Monoclinic Ge6SSe2Te3 from first principles

The starting structure is that of Ge2SeTe (R-3m), with 1/3 of the Se replaced by S in one ordered arrangement.

How was it computed?
VASP relaxed the cell in PBE, with PBE PAW potentials (S, Ge_d, Se, Te), a 500 eV cutoff, Gaussian smearing of 0.02 eV. That geometry also served for the hybrid HSE06@PBE (GPAW). A copy was also relaxed with the machine-learned potential PET-OMat-S.

Computing times, on virtual CPUs of a shared server
Method | k-points | One run
PBE (VASP) | 5×5×4 | not given
mBJ (VASP) | 5×5×4 | not given
HSE06@PBE (GPAW) | 3×3×2 | 2.3 min on 2 CPUs
PET-OMat-S | n/a | under 1 s on 1 CPU
One run is the wall time to compute the 12-atom cell from scratch, at fixed geometry with those k-points, plus any analysis of its bands, orbitals and charges, which differs between methods.

A machine-learned potential finds that this structure, once disturbed, distorts and gains at least 30 meV per atom. The HSE06@PBE k-mesh misses a band edge, which was reached by a step of 0.41 eV along the PBE bands. Spin-orbit coupling is left out of the properties listed below, though the crystal holds Te. The formation energy's elemental references include the S8 molecule.

Where are the atoms?
The crystal is monoclinic (C2/m). Its primitive cell in extended XYZ format, in Å:
12
Lattice="3.5575 -6.1599 0.0004 3.5575 6.1599 0.0004 -2.3709 0 6.6805" pbc="T T T"
S 2.372 0 3.341
Ge 1.212 -2.01 1.809
Ge 3.532 -2.01 4.872
Ge 4.698 0 1.789
Ge 0.046 0 4.892
Ge 1.212 2.01 1.809
Ge 3.532 2.01 4.872
Se 2.372 4.107 3.341
Se 2.372 -4.107 3.341
Te 3.557 -2.081 0
Te 0 0 0
Te 3.557 2.081 0

What does the calculation predict?
Band gap (eV): PBE gives 0.28, HSE06@PBE gives 0.61
Formation energy (eV/atom): PBE gives −0.123, PET-OMat-S gives −0.122
Volume per atom (Å³): PBE gives 24.40, PET-OMat-S gives 24.47

The PBE gap is so narrow that the bands may be crossed or inverted.

What is known of its stability?
At 0 K, PET-OMat-S finds it unstable, with imaginary vibration at the zone centre (down to 110i cm⁻¹).